Hf6In2S (Fm-3m)

The starting structure is a calculated one from the Alexandria database (agm003494257).

Structure relaxed by r2SCAN in our DFT code. Relaxed separately: PBEsol (our DFT code) and the machine-learned potential PET-OMAD-S+D3(BJ).

Computing times, on virtual CPUs of a shared AMD EPYC server
Method | k-points | One run
r2SCAN (our DFT code) | 5×5×5 | 36 s on 1 CPU
r2SCAN (VASP) | 5×5×5 | not given
PBEsol (our DFT code) | 5×5×5 | 22 s on 1 CPU
OFR2 (VASP) | 5×5×5 | not given
r2SCAN+D3(BJ) (our DFT code) | 5×5×5 | 16 s on 1 CPU
HISS (our DFT code) | 3×3×3 | 46 s on 2 CPUs
HSE06 (VASP) | 3×3×3 | not given
PET-OMAD-S+D3(BJ) | n/a | under 1 s on 1 CPU
One run is the wall time to compute the 9-atom cell from scratch, at fixed geometry with those k-points, plus any analysis of its bands, orbitals and charges, which differs between methods. Semilocal runs correct the energies, forces and stresses of HISS (our DFT code) and HSE06 (VASP) for a coarse k-mesh, and a single run's time leaves them out.

The formation energy's elemental references include the S8 molecule.

Band gap (eV): r2SCAN gives 0.17, PBEsol gives 0.12
Formation energy (eV/atom): r2SCAN gives −0.490, PBEsol gives −0.471, PET-OMAD-S+D3(BJ) gives −0.474
Volume per atom (Å³): r2SCAN gives 21.48, PBEsol gives 20.96, PET-OMAD-S+D3(BJ) gives 20.26
Bulk modulus (GPa): PBEsol gives 118, PET-OMAD-S+D3(BJ) gives 113
Shear modulus (GPa): PBEsol gives 51, PET-OMAD-S+D3(BJ) gives 35
Debye temperature from elasticity (K): PBEsol gives 252, PET-OMAD-S+D3(BJ) gives 210
Highest TO phonon at Γ (cm⁻¹): PBEsol gives 405, PET-OMAD-S+D3(BJ) gives 448

The r2SCAN gap is so narrow that the bands may be crossed or inverted.

At 0 K, PBEsol finds no imaginary vibration at the zone centre.

The crystal is cubic (Fm-3m). Its primitive cell in POSCAR format:
Hf6In2S
1.0
0 4.5892 4.5892
4.5892 0 4.5892
4.5892 4.5892 0
S In Hf
1 2 6
Direct
0 0 0
0.25 0.25 0.25
0.75 0.75 0.75
0.7308 0.2692 0.2692
0.2692 0.7308 0.7308
0.2692 0.7308 0.2692
0.7308 0.2692 0.7308
0.2692 0.2692 0.7308
0.7308 0.7308 0.2692